Monoclinic Cu3AgIn4Te8 from first principles

This crystal was modelled from AgInTe2 (I-42d) by rearranging the Ag and In atoms into a pattern of space group Pmn21, then replacing 75% of the Ag by Cu in an ordered pattern.

The geometry is from r2SCAN (VASP, 500 eV cutoff) under symmetry constraints. Values from PBEsol (VASP) and the machine-learned potential SevenNet-0 follow a separate relaxation.

Computing times, on virtual CPUs of a shared Intel Xeon server
Method | k-points | One run
r2SCAN (VASP) | 4×4×4 | not given
r2SCAN (GPAW) | 4×4×4 | 6.3 min on 8 CPUs
PBEsol (VASP) | 4×4×4 | not given
HSE06 (VASP) | 4×4×4 | not given
SevenNet-0 | n/a | under 1 s on 1 CPU
One run is the wall time to compute the 16-atom cell from scratch, at fixed geometry with those k-points, plus any analysis of its bands, orbitals and charges, which differs between methods. HSE06 (VASP) takes its exact exchange from every second k-point along each axis.

The density of states is a broadened average over interpolated bands, and can be 20% or more from the value at the Fermi level itself.

The crystal is monoclinic (Cm). Its primitive cell in POSCAR format:
Cu3AgIn4Te8
1.0
3.169 -3.1685 -6.2746
-3.1685 3.169 -6.2746
6.3099 6.3099 -0.0005
Cu In Ag Te
3 4 1 8
Direct
0.9933 0.4888 0.2384
0.4888 0.9933 0.2384
0.9953 0.9953 0.0137
0.0098 0.5095 0.7658
0.5095 0.0098 0.7658
0.0096 0.0096 0.479
0.5091 0.5091 0.4795
0.4875 0.4875 0.0215
0.1364 0.1364 0.2259
0.6436 0.6436 0.2401
0.1136 0.1136 0.7684
0.6172 0.6172 0.7593
0.1159 0.6133 0.4791
0.6133 0.1159 0.4791
0.1145 0.6427 0.0232
0.6427 0.1145 0.0232

Formation energy (eV/atom): r2SCAN gives −0.320, PBEsol gives −0.177, SevenNet-0 gives −0.261
Volume per atom (Å³): r2SCAN gives 31.36, PBEsol gives 30.54, SevenNet-0 gives 32.17
Bulk modulus (GPa): SevenNet-0 gives 39
Density of states within 0.4 eV of E_F (states/eV per atom): r2SCAN gives 0.08, PBEsol gives 0.13

It has no band gap in r2SCAN, and the states at the Fermi level are mainly Te p and Cu d.

At 0 K, SevenNet-0 finds no imaginary vibration in a supercell of 64 atoms.